Triclinic Ta2HfNbC2 from first principles

Ta2HfNbC2 was modelled from TaNbC (C2/m) by replacing 50% of the Nb by Hf in an ordered pattern.

Structure relaxed by PBEsol in a DFT program. Relaxed separately: the hybrid HSE06, the machine-learned potential SevenNet-l3i5 and r2SCAN.

Computing times, on virtual CPUs of a shared AMD EPYC server
Method | k-points | One run
PBEsol | 7×7×6 | 2 min on 1 CPU
r2SCAN | 7×7×6 | 63 s on 2 CPUs
HSE06 | 7×7×6 | 82 s on 12 CPUs
SevenNet-l3i5 | n/a | under 1 s on 1 CPU
PBEsol+DMFT (w2dynamics) | 6×6×6 | not given
One run is the wall time to compute the 12-atom cell from scratch, at fixed geometry with those k-points, plus any analysis of its bands, orbitals and charges, which differs between methods. DMFT's k-points and times are for primitive cells, which can have fewer atoms, and one run covers its bands and all the iterations of its loop.

The formation energy's elemental references include diamond-cubic C. HSE06 tends to make a metal's bands too wide and its moments too large, so a GGA is often nearer to measurement. The density of states is a broadened average over interpolated bands, and can be 20% or more from the value at the Fermi level itself. A review of the runs doubts the density of states from r2SCAN and HSE06, as this method may have relaxed the cell to another structure than the given one.

Property | PBEsol | HSE06 | SevenNet-l3i5 | r2SCAN
Formation energy (eV/atom) | −0.635 | −0.734 | −0.630 | −0.707
Volume per atom (Å³) | 14.13 | 14.38 | 14.67 | 14.43
Bulk modulus (GPa) | 225 | n/a | 216 | 222
Density of states within 0.4 eV of E_F (states/eV per atom) | 0.42 | 0.40 | n/a | 0.49
Shear modulus (GPa) | 96 | n/a | 85 | 106
Debye temperature from elasticity (K) | 376 | n/a | 357 | 395

It has no band gap in PBEsol, and the states at the Fermi level are mainly Ta d and Nb d. It has none in HSE06 either. Dynamical mean-field theory (PBEsol+DMFT in w2dynamics; U = 3 eV and J = 0.48 eV on Nb d) describes the paramagnet at 600 K. Such results depend on U and J. The paramagnet is a Fermi liquid. It has a mass enhancement of 1.0 and no large unscreened d moment.

At 0 K, PBEsol finds no imaginary vibration at the zone centre. Its PBEsol energy of mixing from TaNbC and TaHfC in the C2/m structure is −5 meV/atom.

The crystal is triclinic, P-1 (No. 2), with a = 5.921 Å, b = 5.936 Å, c = 6.219 Å, α = 102.7°, β = 108.9°, γ = 115.4°. Its sites are C 2i (0.756, 0.258, 0.001), 2i (0.248, 0.745, 0.496); Hf 2i (0.277, 0.039, 0.816); Nb 2i (0.287, 0.031, 0.316); Ta 2i (0.219, 0.468, 0.185), 2i (0.216, 0.472, 0.684).